Relaxed structures: AgSeVO5

Biaxial strain was applied to AgSeVO5 in the (100) plane. Positive strain is tensile. Indices refer to the conventional cell of the ordered crystal (Pbcm). The atoms and the rest of the lattice relaxed, so that the only stress is the imposed one.

AgSeVO5 (Pbcm), relaxed in PBEsol (VASP):
{"group": "Pbcm", "cell": {"a": 3.953, "b": 20.363, "c": 5.255}, "sites": [["Ag", "4d", 0.433, 0.0212, 0.25], ["O", "4c", 0.4175, 0.25, 0], ["O", "4d", 0.0665, 0.037, 0.75], ["O", "4d", 0.091, 0.6871, 0.25], ["O", "8e", 0.4258, 0.1196, 0.005], ["Se", "4d", 0.1372, 0.1191, 0.75], ["V", "4d", 0.4997, 0.6929, 0.25]]}

AgSeVO5 (Pbcm), -1.5% biaxial strain in the (100) plane, relaxed in PBEsol (VASP):
{"group": "Pbcm", "cell": {"a": 4.072, "b": 20.057, "c": 5.177}, "sites": [["Ag", "4d", 0.3959, 0.0176, 0.25], ["O", "4c", 0.4498, 0.25, 0], ["O", "4d", 0.0645, 0.6863, 0.25], ["O", "4d", 0.0909, 0.0372, 0.75], ["O", "8e", 0.4533, 0.1185, 0.005], ["Se", "4d", 0.1697, 0.1203, 0.75], ["V", "4d", 0.4604, 0.6918, 0.25]]}

AgSeVO5 (Pbcm), -0.75% biaxial strain in the (100) plane, relaxed in PBEsol (VASP):
{"group": "Pbcm", "cell": {"a": 4.008, "b": 20.21, "c": 5.216}, "sites": [["Ag", "4d", 0.4144, 0.0195, 0.25], ["O", "4c", 0.4333, 0.25, 0], ["O", "4d", 0.0775, 0.6868, 0.25], ["O", "4d", 0.0783, 0.0371, 0.75], ["O", "8e", 0.4396, 0.1191, 0.0049], ["Se", "4d", 0.1529, 0.1197, 0.75], ["V", "4d", 0.4802, 0.6924, 0.25]]}

AgSeVO5 (Pbcm), +0.75% biaxial strain in the (100) plane, relaxed in PBEsol (VASP):
{"group": "Pbcm", "cell": {"a": 3.905, "b": 20.515, "c": 5.295}, "sites": [["Ag", "4d", 0.4439, 0.0227, 0.25], ["O", "4c", 0.4086, 0.25, 0], ["O", "4d", 0.0608, 0.0371, 0.75], ["O", "4d", 0.098, 0.6876, 0.25], ["O", "8e", 0.4188, 0.1201, 0.0053], ["Se", "4d", 0.129, 0.1187, 0.75], ["V", "4d", 0.4876, 0.1935, 0.25]]}

AgSeVO5 (Pbcm), +1.5% biaxial strain in the (100) plane, relaxed in PBEsol (VASP):
{"group": "Pbcm", "cell": {"a": 3.871, "b": 20.668, "c": 5.334}, "sites": [["Ag", "4d", 0.4492, 0.0239, 0.25], ["O", "4c", 0.4027, 0.25, 0], ["O", "4d", 0.0592, 0.0373, 0.75], ["O", "4d", 0.103, 0.6879, 0.25], ["O", "8e", 0.4137, 0.1205, 0.0059], ["Se", "4d", 0.1245, 0.1185, 0.75], ["V", "4d", 0.4789, 0.194, 0.25]]}

AgSeVO5 (Pbcm), +1.5% biaxial strain in the (100) plane, other dimensions held, relaxed in PBEsol (VASP):
{"group": "Pbcm", "cell": {"a": 3.954, "b": 20.668, "c": 5.334}, "sites": [["Ag", "4d", 0.4326, 0.0226, 0.25], ["O", "4c", 0.403, 0.25, 0], ["O", "4d", 0.0728, 0.0366, 0.75], ["O", "4d", 0.109, 0.6886, 0.25], ["O", "8e", 0.4129, 0.1206, 0.0067], ["Se", "4d", 0.1322, 0.118, 0.75], ["V", "4d", 0.4827, 0.1941, 0.25]]}
